Relaxed structures: HBr

Biaxial strain was applied to HBr in the (001) plane. Positive strain is tensile. The atoms and the rest of the lattice relaxed, so that the only stress is the imposed one.

HBr (Cmc21), relaxed in rev-vdW-DF2 (VASP):
{"group": "Cmc2_1", "cell": {"a": 6.26, "b": 5.204, "c": 5.381}, "sites": [["Br", "4a", 0, 0.257, 0.5115], ["H", "4a", 0, 0.0565, 0.3185]]}

HBr (Cmc21), -2.4% biaxial strain in the (001) plane, relaxed in r2SCAN+D3(BJ) (VASP) (doubtful):
{"group": "Cmc2_1", "cell": {"a": 6.051, "b": 5.118, "c": 5.489}, "sites": [["Br", "4a", 0, 0.257, 0.4911], ["H", "4a", 0, 0.0577, 0.6789]]}

HBr (Cmc21), -2.4% biaxial strain in the (001) plane, relaxed in rev-vdW-DF2 (VASP):
{"group": "Cmc2_1", "cell": {"a": 6.109, "b": 5.081, "c": 5.469}, "sites": [["Br", "4a", 0, 0.2586, 0.5109], ["H", "4a", 0, 0.0553, 0.3191]]}

HBr (Cmc21), -1.2% biaxial strain in the (001) plane, relaxed in r2SCAN+D3(BJ) (VASP) (doubtful):
{"group": "Cmc2_1", "cell": {"a": 6.125, "b": 5.181, "c": 5.448}, "sites": [["Br", "4a", 0, 0.2562, 0.4906], ["H", "4a", 0, 0.0587, 0.6794]]}

HBr (Cmc21), -1.2% biaxial strain in the (001) plane, relaxed in rev-vdW-DF2 (VASP):
{"group": "Cmc2_1", "cell": {"a": 6.184, "b": 5.143, "c": 5.425}, "sites": [["Br", "4a", 0, 0.2578, 0.5112], ["H", "4a", 0, 0.0559, 0.3188]]}

HBr (Cmc21), +1.2% biaxial strain in the (001) plane, relaxed in r2SCAN+D3(BJ) (VASP) (doubtful):
{"group": "Cmc2_1", "cell": {"a": 6.274, "b": 5.307, "c": 5.357}, "sites": [["Br", "4a", 0, 0.2545, 0.5101], ["H", "4a", 0, 0.06, 0.3199]]}

HBr (Cmc21), +1.2% biaxial strain in the (001) plane, relaxed in rev-vdW-DF2 (VASP):
{"group": "Cmc2_1", "cell": {"a": 6.334, "b": 5.268, "c": 5.33}, "sites": [["Br", "4a", 0, 0.2561, 0.4879], ["H", "4a", 0, 0.0573, 0.6821]]}

HBr (Cmc21), +2.4% biaxial strain in the (001) plane, relaxed in r2SCAN+D3(BJ) (VASP) (doubtful):
{"group": "Cmc2_1", "cell": {"a": 6.349, "b": 5.37, "c": 5.312}, "sites": [["Br", "4a", 0, 0.2537, 0.4897], ["H", "4a", 0, 0.0603, 0.6803]]}

HBr (Cmc21), +2.4% biaxial strain in the (001) plane, relaxed in rev-vdW-DF2 (VASP):
{"group": "Cmc2_1", "cell": {"a": 6.409, "b": 5.331, "c": 5.288}, "sites": [["Br", "4a", 0, 0.2551, 0.4879], ["H", "4a", 0, 0.0572, 0.6821]]}

HBr (Cmc21), +2.4% biaxial strain in the (001) plane, other dimensions held, relaxed in r2SCAN+D3(BJ) (VASP) (doubtful):
{"group": "Cmc2_1", "cell": {"a": 6.349, "b": 5.37, "c": 5.404}, "sites": [["Br", "4a", 0, 0.2529, 0.4908], ["H", "4a", 0, 0.0611, 0.6792]]}

HBr (Cmc21), +2.4% biaxial strain in the (001) plane, other dimensions held, relaxed in rev-vdW-DF2 (VASP):
{"group": "Cmc2_1", "cell": {"a": 6.409, "b": 5.331, "c": 5.38}, "sites": [["Br", "4a", 0, 0.2537, 0.4889], ["H", "4a", 0, 0.0575, 0.6811]]}
